Relaxed structures: NaGaO2

Films of NaGaO2 with (110) faces were cut to different thicknesses. Each has the bulk's composition, and bare surfaces. Indices refer to the conventional cell of the ordered crystal (I-42d). The in-plane lattice was held at the bulk's, and all atoms relaxed.

NaGaO2 (I-42d), relaxed in HSE06 (VASP):
{"group": "I-42d", "cell": {"a": 5.138, "c": 7.919}, "sites": [["Ga", "4b", 0, 0, 0.5], ["Na", "4a", 0, 0, 0], ["O", "8d", 0.1729, 0.75, 0.625]]}

The (110) surface of NaGaO2 (I-42d), 3.7 Å film, relaxed in HSE06 (VASP):
8
Lattice="5.3733 -0.0946 0 -0.3673 5.3616 0 0 0 15.3749" pbc="T T F"
Na 2.441 2.498 6.404
O 0.408 1.948 6.769
O 3.621 4.317 6.945
Ga 4.978 0.407 7.586
Ga 4.794 3.088 7.789
O 3.804 1.636 8.43
O 0.224 4.629 8.606
Na 2.257 5.178 8.971

The (110) surface of NaGaO2 (I-42d), 3.7 Å film, relaxed in PBEsol (VASP):
8
Lattice="5.3202 -0.0002 0 -0.2704 5.3134 0 0 0 15.3749" pbc="T T F"
Na 2.473 2.528 6.406
O 0.448 1.912 6.745
O 3.637 4.372 6.934
Ga 4.939 0.485 7.575
Ga 4.804 3.142 7.8
O 3.773 1.716 8.441
O 0.313 4.568 8.63
Na 2.338 5.185 8.969

The (110) surface of NaGaO2 (I-42d), 3.7 Å film, relaxed in r2SCAN (VASP):
8
Lattice="5.3066 0.0056 0 -0.2638 5.3 0 0 0 15.3749" pbc="T T F"
Na 2.477 2.51 6.404
O 0.45 1.912 6.743
O 3.626 4.371 6.935
Ga 4.925 0.495 7.576
Ga 4.793 3.145 7.798
O 3.758 1.721 8.439
O 0.318 4.562 8.632
Na 2.345 5.16 8.971

The (110) surface of NaGaO2 (I-42d), 3.7 Å film, relaxed in LDA (SIESTA):
8
Lattice="5.1947 0.1129 0 -0.1511 5.1937 0 0 0 15.3749" pbc="T T F"
Na 2.486 2.531 6.444
O 0.492 1.861 6.716
O 3.606 4.38 6.942
Ga 4.839 0.572 7.54
Ga 4.764 3.169 7.835
O 3.682 1.783 8.433
O 0.416 4.458 8.659
Na 2.411 5.127 8.931

The (110) surface of NaGaO2 (I-42d), 5.5 Å film, relaxed in HSE06 (VASP):
12
Lattice="5.3733 -0.0946 0 -0.3673 5.3616 0 0 0 17.2075" pbc="T T F"
Na 2.554 2.615 6.57
O 3.134 4.805 6.587
Ga 5.06 -0.08 7.147
O 0.505 1.625 7.136
O 0.213 4.379 8.386
Na 2.438 0.189 8.604
Ga -0.093 2.594 8.604
O 3.514 2.104 8.821
O 0.906 2.047 10.072
Ga 2.473 2.946 10.06
O 2.87 4.526 10.621
Na -0.346 5.312 10.637

The (110) surface of NaGaO2 (I-42d), 5.5 Å film, relaxed in PBEsol (VASP):
12
Lattice="5.3202 -0.0002 0 -0.2704 5.3134 0 0 0 17.2075" pbc="T T F"
Na 2.605 2.638 6.557
O 3.184 4.853 6.558
Ga 5.007 0.029 7.141
O 0.556 1.624 7.112
O 0.298 4.356 8.418
Na 2.41 0.237 8.604
Ga -0.043 2.569 8.604
O 3.51 2.138 8.79
O 0.931 2.019 10.096
Ga 2.48 2.968 10.067
O 2.89 4.543 10.65
Na -0.248 5.235 10.651

The (110) surface of NaGaO2 (I-42d), 5.5 Å film, relaxed in r2SCAN (VASP):
12
Lattice="5.3066 0.0056 0 -0.2638 5.3 0 0 0 17.2075" pbc="T T F"
Na 2.603 2.628 6.556
O 3.176 4.843 6.565
Ga 5.002 0.033 7.131
O 0.563 1.625 7.11
O 0.297 4.352 8.425
Na 2.401 0.243 8.604
Ga -0.041 2.563 8.604
O 3.497 2.141 8.782
O 0.927 2.008 10.097
Ga 2.478 2.956 10.076
O 2.888 4.541 10.643
Na -0.235 5.22 10.651

The (110) surface of NaGaO2 (I-42d), 5.5 Å film, relaxed in LDA (SIESTA):
12
Lattice="5.1947 0.1129 0 -0.1511 5.1937 0 0 0 17.2075" pbc="T T F"
Na 2.625 2.628 6.576
O 3.191 4.843 6.573
Ga 4.896 0.15 7.137
O 0.607 1.613 7.09
O 0.4 4.286 8.468
Na 2.358 0.284 8.604
Ga 0.016 2.51 8.604
O 3.456 2.149 8.74
O 0.942 1.965 10.118
Ga 2.47 2.949 10.07
O 2.891 4.527 10.634
Na -0.12 5.092 10.631

The (110) surface of NaGaO2 (I-42d), 7.3 Å film, relaxed in HSE06 (VASP):
16
Lattice="5.3733 -0.0946 0 -0.3673 5.3616 0 0 0 19.0401" pbc="T T F"
O 3.169 4.863 6.53
Na 2.628 2.638 6.627
Ga 5.069 0.003 7.143
O 0.56 1.683 7.192
O 0.138 4.447 8.426
Na 2.457 0.088 8.487
Ga -0.055 2.65 8.664
O 3.554 2.062 8.863
O 0.868 2.109 10.178
Ga 2.632 2.603 10.376
Na 5.144 0.04 10.553
O 2.825 4.4 10.614
O 3.247 1.636 11.848
Ga 2.382 0.05 11.897
Na -0.059 2.685 12.413
O 0.483 4.91 12.51

The (110) surface of NaGaO2 (I-42d), 7.3 Å film, relaxed in PBEsol (VASP):
16
Lattice="5.3202 -0.0002 0 -0.2704 5.3134 0 0 0 19.0401" pbc="T T F"
O 3.21 4.907 6.497
Na 2.669 2.654 6.598
Ga 5.003 0.109 7.139
O 0.607 1.675 7.169
Na 2.421 0.129 8.495
O 0.21 4.422 8.456
Ga -0.003 2.621 8.663
O 3.557 2.079 8.839
O 0.897 2.079 10.201
Ga 2.657 2.621 10.377
Na 5.081 0.129 10.545
O 2.87 4.422 10.584
Ga 2.343 0.109 11.901
O 3.268 1.675 11.871
Na 0.009 2.654 12.442
O 0.55 4.907 12.543

The (110) surface of NaGaO2 (I-42d), 7.3 Å film, relaxed in r2SCAN (VASP):
16
Lattice="5.3066 0.0056 0 -0.2638 5.3 0 0 0 19.0401" pbc="T T F"
O 3.201 4.891 6.512
Na 2.666 2.642 6.6
Ga 4.994 0.115 7.142
O 0.616 1.674 7.172
Na 2.405 0.143 8.488
O 0.206 4.42 8.474
Ga 0.006 2.617 8.669
O 3.556 2.069 8.837
O 0.903 2.066 10.203
Ga 2.659 2.62 10.371
Na 5.058 0.146 10.553
O 2.859 4.422 10.566
Ga 2.34 0.112 11.898
O 3.269 1.677 11.868
Na 0.013 2.639 12.44
O 0.548 4.888 12.528

The (110) surface of NaGaO2 (I-42d), 7.3 Å film, relaxed in LDA (SIESTA):
16
Lattice="5.1947 0.1129 0 -0.1511 5.1937 0 0 0 19.0401" pbc="T T F"
O 3.202 4.894 6.522
Na 2.687 2.637 6.616
Ga 4.868 0.23 7.166
O 0.659 1.651 7.161
Na 2.337 0.194 8.508
O 0.293 4.353 8.527
Ga 0.073 2.559 8.676
O 3.535 2.056 8.816
O 0.937 1.999 10.224
Ga 2.67 2.615 10.364
Na 4.935 0.25 10.532
O 2.89 4.409 10.513
Ga 2.271 0.174 11.874
O 3.256 1.708 11.879
Na 0.089 2.58 12.424
O 0.604 4.838 12.518
